Relaxed structures: CoPS

Films of CoPS were cut with (001), (010), (100) or (110) faces. Each has the bulk's composition, and bare surfaces. Indices refer to the conventional cell of the ordered crystal (P21/c). The in-plane lattice was held at the bulk's, and all atoms relaxed.

The (001) surface of CoPS (P21/c), 13.3 Å film, relaxed in r2SCAN:
30
Lattice="5.5701 0 0 0 5.3981 0 0 0 24.7681" pbc="T T F"
P 0.757 0.712 6.581
S 3.633 2.054 6.608
Co 1.581 2.639 7.137
Co 4.388 0.054 7.208
S 2.24 4.741 7.391
P 5.083 3.36 7.549
S 4.461 0.646 9.24
P 1.592 2.032 9.168
Co 2.358 0.017 9.689
Co 5.154 2.713 9.727
S 3.018 3.342 10.189
P 0.318 4.731 10.258
P 2.315 0.627 11.822
S 5.174 2.03 11.897
Co 3.031 2.659 12.373
Co 0.287 5.358 12.395
P 1.003 3.326 12.946
S 3.714 4.729 12.871
P 2.999 2.031 14.511
S 0.3 0.643 14.579
Co 3.734 0.014 15.041
Co 0.959 2.716 15.079
S 4.427 3.345 15.528
P 1.726 4.731 15.6
P 3.804 0.661 17.219
S 1.078 2.042 17.377
Co 4.5 2.753 17.561
Co 1.736 5.338 17.631
P 2.561 3.411 18.187
S 5.254 4.753 18.16

The (001) surface of CoPS (P21/c), 13.3 Å film, relaxed in PBEsol:
30
Lattice="5.5049 0 0 0 5.3441 0 0 0 24.7681" pbc="T T F"
P 0.695 0.717 6.663
S 3.55 2.007 6.67
Co 1.544 2.615 7.179
Co 4.285 0.044 7.286
S 2.197 4.667 7.409
P 5.007 3.335 7.601
P 1.571 1.996 9.196
S 4.41 0.663 9.282
Co 2.358 0.016 9.703
Co 5.094 2.687 9.769
S 3.006 3.325 10.215
P 0.337 4.675 10.288
P 2.28 0.639 11.815
S 5.099 2.004 11.898
Co 3 2.643 12.363
Co 0.278 5.315 12.405
S 3.684 4.676 12.87
P 0.999 3.311 12.954
P 2.942 2.003 14.481
S 0.273 0.653 14.553
Co 3.69 0.015 14.999
Co 0.921 2.688 15.065
S 4.373 3.335 15.486
P 1.707 4.668 15.572
P 3.777 0.663 17.168
S 1.082 1.995 17.359
Co 4.499 2.716 17.482
Co 1.735 5.287 17.59
P 2.583 3.389 18.105
S 5.233 4.679 18.098

The (001) surface of CoPS (P21/c), 13.3 Å film, relaxed in r2SCAN+rVV10:
30
Lattice="5.554 0 0 0 5.3853 0 0 0 24.7681" pbc="T T F"
P 0.748 0.71 6.592
S 3.616 2.048 6.619
Co 1.572 2.634 7.148
Co 4.367 0.053 7.22
S 2.229 4.728 7.406
P 5.063 3.354 7.562
S 4.445 0.646 9.248
P 1.585 2.025 9.176
Co 2.352 0.017 9.695
Co 5.135 2.706 9.736
S 3.009 3.336 10.195
P 0.316 4.718 10.264
P 2.308 0.628 11.823
S 5.157 2.024 11.898
Co 3.024 2.654 12.371
Co 0.284 5.347 12.397
P 1 3.321 12.945
S 3.705 4.717 12.87
P 2.992 2.025 14.504
S 0.299 0.643 14.573
Co 3.727 0.013 15.033
Co 0.956 2.709 15.073
S 4.417 3.339 15.52
P 1.723 4.717 15.592
P 3.799 0.661 17.206
S 1.079 2.035 17.362
Co 4.495 2.745 17.548
Co 1.736 5.326 17.62
S 5.246 4.741 18.149
P 2.56 3.403 18.176

The (100) surface of CoPS (P21/c), 10.7 Å film, relaxed in r2SCAN:
24
Lattice="5.3981 0 0 0 5.5378 0 0 0 22.0612" pbc="T T F"
S 3.356 1.54 6.527
S 4.741 4.309 6.527
Co 5.368 2.277 7.11
Co 2.729 5.046 7.11
P 0.647 0.196 7.505
P 2.052 2.965 7.505
P 4.736 2.283 9.144
P 3.361 5.052 9.144
Co 5.375 0.253 9.671
Co 2.722 3.022 9.671
S 2.046 0.91 10.182
S 0.653 3.679 10.182
S 4.745 0.32 11.879
S 3.352 3.089 11.879
Co 2.676 0.977 12.39
Co 0.023 3.746 12.39
P 0.662 1.716 12.917
P 2.037 4.485 12.917
P 3.346 1.034 14.556
P 4.751 3.803 14.556
Co 0.03 1.722 14.951
Co 2.669 4.491 14.951
S 2.042 2.459 15.534
S 0.657 5.228 15.534

The (100) surface of CoPS (P21/c), 10.7 Å film, relaxed in PBEsol:
24
Lattice="5.3441 0 0 0 5.4768 0 0 0 22.0612" pbc="T T F"
S 3.341 1.483 6.592
S 4.676 4.222 6.592
Co 5.31 2.233 7.15
Co 2.706 4.972 7.15
P 0.658 0.184 7.541
P 2.014 2.923 7.541
P 4.67 2.252 9.164
P 3.346 4.99 9.164
Co 5.33 0.251 9.699
Co 2.687 2.99 9.699
S 2.015 0.918 10.2
S 0.657 3.657 10.2
S 4.687 0.298 11.861
S 3.329 3.037 11.861
Co 2.657 0.965 12.363
Co 0.015 3.703 12.363
P 0.674 1.703 12.897
P 1.998 4.442 12.897
P 3.33 1.032 14.52
P 4.686 3.771 14.52
Co 0.034 1.721 14.911
Co 2.638 4.46 14.911
S 2.004 2.471 15.47
S 0.669 5.21 15.47

The (100) surface of CoPS (P21/c), 10.7 Å film, relaxed in r2SCAN+rVV10:
24
Lattice="5.3853 0 0 0 5.5226 0 0 0 22.0612" pbc="T T F"
S 3.349 1.531 6.536
S 4.729 4.292 6.536
Co 5.355 2.268 7.118
Co 2.723 5.029 7.118
P 0.647 0.193 7.515
P 2.045 2.954 7.515
P 4.723 2.274 9.149
P 3.355 5.035 9.149
Co 5.363 0.249 9.677
Co 2.714 3.011 9.677
S 2.04 0.907 10.186
S 0.653 3.668 10.186
S 4.733 0.319 11.875
S 3.345 3.081 11.875
Co 2.671 0.977 12.384
Co 0.022 3.738 12.384
P 0.662 1.714 12.913
P 2.031 4.475 12.913
P 3.34 1.034 14.546
P 4.738 3.795 14.546
Co 0.03 1.72 14.944
Co 2.662 4.481 14.944
S 2.036 2.457 15.525
S 0.656 5.218 15.525

The (110) surface of CoPS (P21/c), 11.3 Å film, relaxed in r2SCAN:
36
Lattice="5.5378 -0.0143 0 -1.3527 7.6378 0 0 0 24.1192" pbc="T T F"
S 0.348 2.417 6.494
S 0.904 5.993 6.95
Co 3.907 2.714 7.426
Co 2.962 6.694 7.508
P -0.545 7.464 7.492
P 1.747 2.892 8.051
P 3.681 0.857 8.369
P 4.537 3.875 9.116
Co 1.668 0.935 9.209
Co 1.046 4.741 9.17
S 3.135 5.533 9.292
S 5.103 1.034 10.038
S 0.38 6.565 10.295
S 2.346 2.04 11.007
Co 4.467 2.88 11.111
P 0.981 3.727 11.142
Co 3.809 6.664 11.14
P 1.754 6.728 11.965
P 3.754 4.708 12.154
P 0.342 0.085 12.977
Co 2.394 0.917 13.008
Co 1.699 4.771 12.979
S 4.514 1.758 13.112
S -0.41 4.885 13.824
S 1.758 2.764 14.081
S 2.373 5.903 14.827
Co -0.345 2.877 14.91
Co -1.076 6.709 14.949
P 0.971 7.561 15.003
P 3.18 2.941 15.75
P 5.114 0.905 16.069
P 0.515 3.987 16.627
Co 2.546 4.742 16.611
Co 2.954 1.084 16.693
S -0.933 5.457 17.169
S 0.975 1.396 17.626

The (110) surface of CoPS (P21/c), 11.3 Å film, relaxed in PBEsol:
36
Lattice="5.4768 0 0 -1.3183 7.5581 0 0 0 24.1192" pbc="T T F"
S 0.363 2.175 6.584
S 0.884 5.886 7.002
Co 3.916 2.654 7.464
Co 2.923 6.591 7.549
P -0.564 7.445 7.55
P 1.808 2.864 8.098
P 3.609 0.823 8.392
P 4.532 3.826 9.121
Co 1.073 4.726 9.163
Co 1.646 0.915 9.275
S 3.132 5.494 9.334
S 5.057 1.027 10.078
S 0.388 6.495 10.295
S 2.341 2.01 11.023
Co 4.423 2.851 11.119
P 0.97 3.714 11.143
Co 3.797 6.606 11.142
P 1.766 6.674 11.981
P 3.711 4.662 12.139
P 0.348 0.064 12.976
Co 2.372 0.927 13
Co 1.679 4.73 12.977
S 4.454 1.767 13.096
S -0.388 4.841 13.824
S 1.738 2.75 14.041
Co -0.328 2.862 14.844
S 2.344 5.842 14.785
Co -1.073 6.61 14.956
P 0.945 7.51 14.998
P 3.186 2.955 15.728
P 4.987 0.914 16.021
P 0.564 3.891 16.569
Co 2.554 4.745 16.57
Co 2.879 1.124 16.655
S -0.884 5.45 17.117
S 0.955 1.602 17.535

The (110) surface of CoPS (P21/c), 11.3 Å film, relaxed in r2SCAN+rVV10:
36
Lattice="5.5226 -0.0153 0 -1.3504 7.6174 0 0 0 24.1192" pbc="T T F"
S 0.353 2.36 6.51
S 0.885 5.963 6.958
Co 3.9 2.698 7.433
Co 2.943 6.667 7.513
P -0.556 7.453 7.501
P 1.752 2.883 8.062
P 3.663 0.846 8.375
P 4.525 3.86 9.118
Co 1.66 0.929 9.222
Co 1.043 4.731 9.172
S 3.127 5.517 9.298
S 5.087 1.028 10.046
S 0.376 6.545 10.297
S 2.34 2.031 11.011
Co 4.453 2.869 11.113
P 0.977 3.719 11.144
Co 3.799 6.646 11.14
P 1.749 6.711 11.967
P 3.742 4.692 12.152
P 0.341 0.083 12.975
Co 2.388 0.917 13.006
Co 1.692 4.758 12.979
S 4.501 1.755 13.108
S -0.408 4.874 13.822
S 1.754 2.758 14.074
S 2.364 5.887 14.821
Co -0.342 2.873 14.897
Co -1.075 6.688 14.948
P 0.966 7.543 15.001
P 3.178 2.94 15.744
P 5.089 0.903 16.057
P 0.524 3.966 16.618
Co 2.548 4.737 16.606
Co 2.941 1.089 16.686
S -0.917 5.456 17.161
S 0.966 1.441 17.609
